Cubic CrMn3 from first principles

CrMn3 was derived from CrCo3 (Pm-3m) by replacing Co by Mn.

How was it computed?
The geometry is from PBEsol (VASP, 500 eV cutoff) under symmetry constraints. Single-point runs followed with r2SCAN+SOC (VASP). Values from the hybrid HSE06 (VASP) follow a separate relaxation.

Computing times, on virtual CPUs of a shared Intel Xeon server
Method | k-points | One run
PBEsol (VASP) | 11×11×11 | 26 s on 1 CPU
r2SCAN+SOC (VASP) | 11×11×11 | 6 min on 2 CPUs
r2SCAN (VASP) | 11×11×11 | 68 s on 2 CPUs
MS-PBEl (VASP) | 11×11×11 | 71 s on 2 CPUs
HSE06 (VASP) | 10×10×10 | 22 min on 16 CPUs
RPA@PBEsol (VASP) | n/a | 33 min on 8 CPUs
One run is the wall time to compute the 4-atom cell from scratch, at fixed geometry with those k-points, plus any analysis of its bands, orbitals and charges, which differs between methods. HSE06 (VASP) takes its exact exchange from every second k-point along each axis. The RPA's time for a cell covers about twenty starts of its program, on the primitive cell and several k-meshes, which count as one run.

A machine-learned potential finds that this structure, once disturbed, distorts and gains at least 40 meV per atom. The properties listed below are for a state with no moment on Cr or Mn. The formation energy's elemental references include antiferromagnetic fcc Mn. HSE06 tends to make a metal's bands too wide and its moments too large, so a GGA is often nearer to measurement. The density of states is a broadened average over interpolated bands, and can be 20% or more from the value at the Fermi level itself.

Where are the atoms?
{"space_group": "Pm-3m (No. 221)", "abc_angstrom": [3.486, 3.486, 3.486], "angles": [90, 90, 90], "sites": [["Cr", "1a", 0, 0, 0], ["Mn", "3c", 0, 0.5, 0.5]]}

What does the calculation predict?
Property | Method and value
Formation energy (eV/atom) | PBEsol gives 0.075
Volume per atom (Å³) | PBEsol gives 10.59, HSE06 gives 10.53
Bulk modulus (GPa) | PBEsol gives 299
Density of states at E_F (states/eV per atom) | PBEsol gives 1.32, HSE06 gives 0.55, r2SCAN+SOC gives 1.16
Shear modulus (GPa) | PBEsol gives 112

It has no band gap in PBEsol, and the states at the Fermi level are mainly Mn d. It has none in HSE06 either. r2SCAN in the program VASP disagrees on the formation energy, giving 0.554 eV/atom. The force field MEAM disagrees on the shear modulus, giving 41 GPa.

What is known of its stability?
At 0 K, PBEsol finds no imaginary vibration at the zone centre, though the machine-learned potential MACE-MPA-0 finds almost no stiffness against one strain. In PBEsol it is unstable against its elements. The RPA's numerical error is about 5 meV per atom in a crystal with a clear gap and 15 in one without (40 in a magnetic metal), or at times three times that, so it doesn't resolve smaller differences. Its formation energies count from magnetic elements whose own energies can be 0.1 to 0.2 eV per atom off. In RPA@PBEsol (VASP), at the PBEsol geometry and so with some strain energy, this crystal's formation energy from the elements is 0.137 eV/atom.